Relaxed structures: YAg2In

In YAg2In, every Ag atom was replaced by Cu or Au. Each began in the structure of YAg2In, and the atoms and the lattice relaxed within its symmetry.

YAg2In (Fm-3m), relaxed in LDA (Quantum ESPRESSO):
{"group": "Fm-3m", "cell": {"a": 6.793}, "sites": [["Ag", "8c", 0.25, 0.25, 0.25], ["In", "4a", 0, 0, 0], ["Y", "4b", 0, 0, 0.5]]}

YCu2In (Fm-3m), relaxed in PBEsol (VASP):
{"group": "Fm-3m", "cell": {"a": 6.54}, "sites": [["Cu", "8c", 0.25, 0.25, 0.25], ["In", "4a", 0, 0, 0], ["Y", "4b", 0, 0, 0.5]]}

YCu2In (Fm-3m), relaxed in LDA (Quantum ESPRESSO):
{"group": "Fm-3m", "cell": {"a": 6.457}, "sites": [["Cu", "8c", 0.25, 0.25, 0.25], ["In", "4a", 0, 0, 0], ["Y", "4b", 0, 0, 0.5]]}

YAu2In (Fm-3m), relaxed in PBEsol (VASP):
{"group": "Fm-3m", "cell": {"a": 6.882}, "sites": [["Au", "8c", 0.25, 0.25, 0.25], ["In", "4a", 0, 0, 0], ["Y", "4b", 0, 0, 0.5]]}

YAu2In (Fm-3m), relaxed in LDA (Quantum ESPRESSO):
{"group": "Fm-3m", "cell": {"a": 6.811}, "sites": [["Au", "8c", 0.25, 0.25, 0.25], ["In", "4a", 0, 0, 0], ["Y", "4b", 0, 0, 0.5]]}

YCu2In (Fm-3m), held on the lattice of YAg2In, relaxed in PBEsol (VASP):
{"group": "Fm-3m", "cell": {"a": 6.878}, "sites": [["Cu", "8c", 0.25, 0.25, 0.25], ["In", "4a", 0, 0, 0], ["Y", "4b", 0, 0, 0.5]]}

YCu2In (Fm-3m), held on the lattice of YAg2In, relaxed in LDA (Quantum ESPRESSO):
{"group": "Fm-3m", "cell": {"a": 6.794}, "sites": [["Cu", "8c", 0.25, 0.25, 0.25], ["In", "4a", 0, 0, 0], ["Y", "4b", 0, 0, 0.5]]}
